Relaxed structures: C6H10Br2N2Pt

Hydrostatic pressure was applied to C6H10Br2N2Pt. The atoms and the lattice relaxed at each pressure.

C6H10Br2N2Pt (P21/c), relaxed in HSE06+D3 (VASP):
{"group": "P2_1/c", "cell": {"a": 10.146, "b": 8.925, "c": 11.407, "beta": 102.95}, "sites": [["Br", "4e", 0.261, 0.5407, 0.3252], ["Br", "4e", 0.4052, 0.1591, 0.169], ["C", "4e", 0.019, 0.2006, 0.9907], ["C", "4e", 0.0463, 0.61, 0.8869], ["C", "4e", 0.0499, 0.2096, 0.5923], ["C", "4e", 0.1062, 0.7159, 0.5858], ["C", "4e", 0.1719, 0.6003, 0.9659], ["C", "4e", 0.2774, 0.004, 0.442], ["H", "4e", 0.0234, 0.5357, 0.8101], ["H", "4e", 0.0908, 0.1212, 0.9696], ["H", "4e", 0.1356, 0.6503, 0.667], ["H", "4e", 0.1484, 0.215, 0.6534], ["H", "4e", 0.2319, 0.0905, 0.3783], ["H", "4e", 0.3319, 0.0564, 0.5253], ["H", "4e", 0.35, 0.5564, 0.9015], ["H", "4e", 0.4023, 0.6416, 0.5198], ["H", "4e", 0.4598, 0.1361, 0.8727], ["H", "4e", 0.4828, 0.2298, 0.4721], ["N", "4e", 0.1993, 0.6866, 0.0653], ["N", "4e", 0.4689, 0.7065, 0.5791], ["Pt", "4e", 0.3771, 0.6733, 0.1896]]}

C6H10Br2N2Pt (P21/c), relaxed in rVV10 (our DFT code):
{"group": "P2_1/c", "cell": {"a": 10.176, "b": 8.638, "c": 11.468, "beta": 103.0}, "sites": [["Br", "4e", 0.2551, 0.5363, 0.3321], ["Br", "4e", 0.4029, 0.1535, 0.1661], ["C", "4e", 0.0251, 0.2019, 0.9917], ["C", "4e", 0.0437, 0.6071, 0.8826], ["C", "4e", 0.0543, 0.2085, 0.5958], ["C", "4e", 0.0997, 0.7189, 0.5865], ["C", "4e", 0.1691, 0.5951, 0.9629], ["C", "4e", 0.2763, 0.0106, 0.4379], ["H", "4e", 0.0222, 0.5328, 0.8038], ["H", "4e", 0.0983, 0.1211, 0.9698], ["H", "4e", 0.1276, 0.6539, 0.6695], ["H", "4e", 0.1524, 0.2153, 0.658], ["H", "4e", 0.2317, 0.1012, 0.3741], ["H", "4e", 0.3327, 0.0642, 0.5212], ["H", "4e", 0.3474, 0.5542, 0.8964], ["H", "4e", 0.4039, 0.6409, 0.5199], ["H", "4e", 0.453, 0.1458, 0.8762], ["H", "4e", 0.4883, 0.2165, 0.4781], ["N", "4e", 0.195, 0.6815, 0.0651], ["N", "4e", 0.4697, 0.7137, 0.5764], ["Pt", "4e", 0.3746, 0.6672, 0.1908]]}

C6H10Br2N2Pt (P21/c), relaxed in r2SCAN+D3(BJ) (our DFT code):
{"group": "P2_1/c", "cell": {"a": 10.157, "b": 8.641, "c": 11.435, "beta": 103.52}, "sites": [["Br", "4e", 0.2575, 0.5401, 0.3295], ["Br", "4e", 0.405, 0.1527, 0.1661], ["C", "4e", 0.0223, 0.2027, 0.9905], ["C", "4e", 0.045, 0.6062, 0.8849], ["C", "4e", 0.0525, 0.2069, 0.5938], ["C", "4e", 0.1031, 0.7187, 0.5873], ["C", "4e", 0.1708, 0.5956, 0.9649], ["C", "4e", 0.2777, 0.0095, 0.4411], ["H", "4e", 0.0229, 0.5314, 0.8068], ["H", "4e", 0.095, 0.1224, 0.969], ["H", "4e", 0.1322, 0.6535, 0.6699], ["H", "4e", 0.151, 0.2127, 0.6556], ["H", "4e", 0.2331, 0.0996, 0.3775], ["H", "4e", 0.3337, 0.0621, 0.5248], ["H", "4e", 0.3486, 0.5549, 0.9005], ["H", "4e", 0.4038, 0.6505, 0.5165], ["H", "4e", 0.4592, 0.1418, 0.8739], ["H", "4e", 0.4813, 0.2144, 0.4689], ["N", "4e", 0.1975, 0.6824, 0.0663], ["N", "4e", 0.4696, 0.7158, 0.5786], ["Pt", "4e", 0.3753, 0.6678, 0.191]]}

C6H10Br2N2Pt (P21/c), relaxed in optB88-vdW (CP2K):
{"group": "P2_1/c", "cell": {"a": 10.226, "b": 8.718, "c": 11.455, "beta": 103.32}, "sites": [["Br", "4e", 0.256, 0.5382, 0.3318], ["Br", "4e", 0.4031, 0.1515, 0.165], ["C", "4e", 0.0227, 0.2032, 0.9928], ["C", "4e", 0.0451, 0.6048, 0.8832], ["C", "4e", 0.0525, 0.2058, 0.5961], ["C", "4e", 0.1021, 0.7186, 0.5857], ["C", "4e", 0.1705, 0.5943, 0.9636], ["C", "4e", 0.2774, 0.0107, 0.4394], ["H", "4e", 0.023, 0.5293, 0.8051], ["H", "4e", 0.0957, 0.1226, 0.9719], ["H", "4e", 0.1306, 0.6525, 0.6682], ["H", "4e", 0.1508, 0.2111, 0.6582], ["H", "4e", 0.2324, 0.1033, 0.3779], ["H", "4e", 0.3355, 0.0601, 0.524], ["H", "4e", 0.3462, 0.5529, 0.8953], ["H", "4e", 0.4034, 0.6434, 0.5199], ["H", "4e", 0.4549, 0.145, 0.8737], ["H", "4e", 0.4869, 0.2164, 0.475], ["N", "4e", 0.1971, 0.6818, 0.0654], ["N", "4e", 0.4693, 0.7144, 0.5782], ["Pt", "4e", 0.3751, 0.6675, 0.1913]]}

C6H10Br2N2Pt (P21/c), at 4 GPa, relaxed in HSE06+D3 (VASP):
{"group": "P2_1/c", "cell": {"a": 10.315, "b": 7.533, "c": 10.839, "beta": 105.06}, "sites": [["Br", "4e", 0.2686, 0.5168, 0.3367], ["Br", "4e", 0.4013, 0.112, 0.17], ["C", "4e", 0.0153, 0.1873, 0.97], ["C", "4e", 0.0242, 0.617, 0.8726], ["C", "4e", 0.0614, 0.2293, 0.5868], ["C", "4e", 0.1142, 0.7176, 0.5997], ["C", "4e", 0.1528, 0.5868, 0.9482], ["C", "4e", 0.2426, 0.0401, 0.4077], ["H", "4e", 0.0104, 0.0434, 0.7152], ["H", "4e", 0.079, 0.1002, 0.9327], ["H", "4e", 0.1561, 0.6541, 0.6903], ["H", "4e", 0.1638, 0.2471, 0.6433], ["H", "4e", 0.1855, 0.1287, 0.3345], ["H", "4e", 0.2967, 0.1194, 0.4888], ["H", "4e", 0.3146, 0.5286, 0.8664], ["H", "4e", 0.409, 0.6724, 0.4967], ["H", "4e", 0.4446, 0.1979, 0.9018], ["H", "4e", 0.4959, 0.6484, 0.9923], ["N", "4e", 0.1964, 0.6705, 0.0606], ["N", "4e", 0.4699, 0.7358, 0.0529], ["Pt", "4e", 0.3798, 0.6323, 0.1817]]}

C6H10Br2N2Pt (P21/c), at 4 GPa, relaxed in rVV10 (our DFT code):
{"group": "P2_1/c", "cell": {"a": 10.441, "b": 7.432, "c": 10.871, "beta": 105.02}, "sites": [["Br", "4e", 0.2679, 0.5144, 0.3386], ["Br", "4e", 0.3987, 0.1056, 0.1693], ["C", "4e", 0.0148, 0.1855, 0.966], ["C", "4e", 0.0217, 0.6195, 0.8719], ["C", "4e", 0.0627, 0.2319, 0.5843], ["C", "4e", 0.1149, 0.716, 0.602], ["C", "4e", 0.1503, 0.587, 0.9458], ["C", "4e", 0.2382, 0.0426, 0.4033], ["H", "4e", 0.0138, 0.0466, 0.7171], ["H", "4e", 0.0773, 0.098, 0.9265], ["H", "4e", 0.1582, 0.6522, 0.6929], ["H", "4e", 0.1651, 0.2494, 0.1391], ["H", "4e", 0.1801, 0.1341, 0.3312], ["H", "4e", 0.294, 0.1223, 0.4847], ["H", "4e", 0.3089, 0.5264, 0.8599], ["H", "4e", 0.4114, 0.6756, 0.4916], ["H", "4e", 0.4415, 0.2051, 0.9077], ["H", "4e", 0.496, 0.6398, 0.9842], ["N", "4e", 0.1961, 0.6707, 0.0597], ["N", "4e", 0.4721, 0.7289, 0.0469], ["Pt", "4e", 0.3805, 0.6273, 0.1791]]}

C6H10Br2N2Pt (P21/c), at 4 GPa, relaxed in optB88-vdW (CP2K):
{"group": "P2_1/c", "cell": {"a": 10.449, "b": 7.448, "c": 10.885, "beta": 104.91}, "sites": [["Br", "4e", 0.2678, 0.5154, 0.338], ["Br", "4e", 0.3994, 0.1054, 0.1699], ["C", "4e", 0.0139, 0.1867, 0.9662], ["C", "4e", 0.0231, 0.6169, 0.8729], ["C", "4e", 0.0615, 0.2293, 0.5837], ["C", "4e", 0.1156, 0.7164, 0.6019], ["C", "4e", 0.1516, 0.5857, 0.9465], ["C", "4e", 0.2399, 0.0435, 0.4042], ["H", "4e", 0.0121, 0.043, 0.7155], ["H", "4e", 0.0767, 0.0989, 0.9276], ["H", "4e", 0.1585, 0.6521, 0.6925], ["H", "4e", 0.1638, 0.247, 0.6385], ["H", "4e", 0.1825, 0.1302, 0.3284], ["H", "4e", 0.2918, 0.1274, 0.4847], ["H", "4e", 0.3138, 0.5268, 0.8656], ["H", "4e", 0.4111, 0.6735, 0.4926], ["H", "4e", 0.4421, 0.2033, 0.9063], ["H", "4e", 0.4962, 0.6423, 0.9845], ["N", "4e", 0.1973, 0.6701, 0.0602], ["N", "4e", 0.4716, 0.7305, 0.0478], ["Pt", "4e", 0.3804, 0.6278, 0.1789]]}
